Tetragonal Ti6Nb2PdPt3 from first principles

Ti6Nb2PdPt3 was modelled from Ti3NbPd2 (P4/mmm) by replacing 75% of the Pd by Pt in an ordered pattern.

Our DFT code relaxed the cell in r2SCAN, with our DFT code's soft PAW datasets, plane waves to 500 eV, Gaussian smearing of 0.1 eV. That geometry also served for TPSS (VASP). A copy was also relaxed with PBEsol (our DFT code) and the machine-learned potential PET-OMAD-S.

Computing times, on virtual CPUs of a shared AMD EPYC server
Method | k-points | One run
r2SCAN (our DFT code) | 7×7×7 | 2 min on 1 CPU
PBEsol (our DFT code) | 7×7×7 | 80 s on 1 CPU
TPSS (VASP) | 7×7×7 | not given
PET-OMAD-S | n/a | under 1 s on 1 CPU
PBEsol+DMFT (w2dynamics) | 8×8×8 | not given
One run is the wall time to compute the 12-atom cell from scratch, at fixed geometry with those k-points, plus any analysis of its bands, orbitals and charges, which differs between methods. DMFT's k-points and times are for primitive cells, which can have fewer atoms, and one run covers its bands and all the iterations of its loop.

A machine-learned potential finds that this structure, once disturbed, distorts and gains at least 5 meV per atom. The density of states is a broadened average over interpolated bands, and can be 20% or more from the value at the Fermi level itself.

The crystal is tetragonal, I4mm (No. 107), with a = 4.577 Å, c = 18.455 Å. Its sites are Ti 4b (0, 1/2, 0.0006), 4b (0, 1/2, 0.1657), 4b (0, 1/2, 0.3343); Nb 2a (0, 0, 0.2512), 2a (0, 0, 0.7484); Pt 2a (0, 0, 0.0776), 2a (0, 0, 0.5797), 2a (0, 0, 0.4216); Pd 2a (0, 0, 0.9203).

Property | r2SCAN | PBEsol | PET-OMAD-S | TPSS
Formation energy (eV/atom) | −0.602 | −0.574 | −0.583 | n/a
Volume per atom (Å³) | 16.11 | 15.73 | 15.73 | n/a
Density of states within 0.4 eV of E_F (states/eV per atom) | 1.08 | 1.14 | n/a | 1.17

It has no band gap in r2SCAN, and the states at the Fermi level are mainly Ti d. GAM in the program VASP disagrees on the formation energy, giving −0.409 eV/atom. Dynamical mean-field theory (PBEsol+DMFT in w2dynamics; U = 3 eV and J = 0.48 eV on Nb d; U = 5.1 eV and J = 0.7 eV on Pd d; U = 3.7 eV and J = 0.57 eV on Ti d) describes the paramagnet at 600 K. Such results depend on U and J. The paramagnet is a Fermi liquid. It has a mass enhancement of 1.2 and no large unscreened d moment.

At 0 K, r2SCAN finds it unstable, with imaginary vibration at the zone centre (down to 58i cm⁻¹).